Relaxed structures: CaCo2Sn2

In CaCo2Sn2, every Sn atom was replaced by Ge or As. Each began in the structure of CaCo2Sn2, and the atoms and the lattice relaxed within its symmetry.

CaCo2Sn2 (I4/mmm), relaxed in r2SCAN+rVV10:
{"group": "I4/mmm", "cell": {"a": 4.184, "c": 11.124}, "sites": [["Ca", "2a", 0, 0, 0], ["Co", "4d", 0, 0.5, 0.25], ["Sn", "4e", 0, 0, 0.3682]]}

CaCo2Sn2 (I4/mmm), relaxed in HISS:
{"group": "I4/mmm", "cell": {"a": 4.281, "c": 10.653}, "sites": [["Ca", "2a", 0, 0, 0], ["Co", "4d", 0, 0.5, 0.25], ["Sn", "4e", 0, 0, 0.3625]]}

CaCo2Ge2 (I4/mmm), relaxed in r2SCAN:
{"group": "I4/mmm", "cell": {"a": 3.935, "c": 10.282}, "sites": [["Ca", "2a", 0, 0, 0], ["Co", "4d", 0, 0.5, 0.25], ["Ge", "4e", 0, 0, 0.3677]]}

CaCo2Ge2 (I4/mmm), relaxed in r2SCAN+rVV10:
{"group": "I4/mmm", "cell": {"a": 3.923, "c": 10.232}, "sites": [["Ca", "2a", 0, 0, 0], ["Co", "4d", 0, 0.5, 0.25], ["Ge", "4e", 0, 0, 0.3683]]}

CaCo2Ge2 (I4/mmm), relaxed in HSE06:
{"group": "I4/mmm", "cell": {"a": 3.962, "c": 10.096}, "sites": [["Ca", "2a", 0, 0, 0], ["Co", "4d", 0, 0.5, 0.25], ["Ge", "4e", 0, 0, 0.3652]]}

CaCo2Ge2 (I4/mmm), relaxed in HISS:
{"group": "I4/mmm", "cell": {"a": 3.973, "c": 9.927}, "sites": [["Ca", "2a", 0, 0, 0], ["Co", "4d", 0, 0.5, 0.25], ["Ge", "4e", 0, 0, 0.3635]]}

CaCo2As2 (I4/mmm), spin-polarized, relaxed in r2SCAN:
{"group": "I4/mmm", "cell": {"a": 4.007, "c": 10.099}, "sites": [["As", "4e", 0, 0, 0.3636], ["Ca", "2a", 0, 0, 0], ["Co", "4d", 0, 0.5, 0.25]]}

CaCo2As2 (I4/mmm), spin-polarized, relaxed in r2SCAN+rVV10:
{"group": "I4/mmm", "cell": {"a": 3.993, "c": 10.036}, "sites": [["As", "4e", 0, 0, 0.3645], ["Ca", "2a", 0, 0, 0], ["Co", "4d", 0, 0.5, 0.25]]}

CaCo2As2 (I4/mmm), spin-polarized, relaxed in HSE06:
{"group": "I4/mmm", "cell": {"a": 4.067, "c": 9.724}, "sites": [["As", "4e", 0, 0, 0.363], ["Ca", "2a", 0, 0, 0], ["Co", "4d", 0, 0.5, 0.25]]}

CaCo2As2 (I4/mmm), spin-polarized, relaxed in HISS:
{"group": "I4/mmm", "cell": {"a": 4.075, "c": 9.581}, "sites": [["As", "4e", 0, 0, 0.3619], ["Ca", "2a", 0, 0, 0], ["Co", "4d", 0, 0.5, 0.25]]}

CaCo2Ge2 (I4/mmm), held on the lattice of CaCo2Sn2, spin-polarized, relaxed in r2SCAN:
{"group": "I4/mmm", "cell": {"a": 4.203, "c": 11.164}, "sites": [["Ca", "2a", 0, 0, 0], ["Co", "4d", 0, 0.5, 0.25], ["Ge", "4e", 0, 0, 0.3442]]}

CaCo2Ge2 (I4/mmm), held on the lattice of CaCo2Sn2, spin-polarized, relaxed in PBEsol:
{"group": "I4/mmm", "cell": {"a": 4.165, "c": 11.127}, "sites": [["Ca", "2a", 0, 0, 0], ["Co", "4d", 0, 0.5, 0.25], ["Ge", "4e", 0, 0, 0.3516]]}

CaCo2Ge2 (I4/mmm), held on the lattice of CaCo2Sn2, spin-polarized, relaxed in r2SCAN+rVV10:
{"group": "I4/mmm", "cell": {"a": 4.184, "c": 11.124}, "sites": [["Ca", "2a", 0, 0, 0], ["Co", "4d", 0, 0.5, 0.25], ["Ge", "4e", 0, 0, 0.3459]]}

CaCo2Ge2 (I4/mmm), held on the lattice of CaCo2Sn2, spin-polarized, relaxed in HISS (doubtful):
{"group": "I4/mmm", "cell": {"a": 4.281, "c": 10.653}, "sites": [["Ca", "2a", 0, 0, 0], ["Co", "4d", 0, 0.5, 0.25], ["Ge", "4e", 0, 0, 0.3824]]}
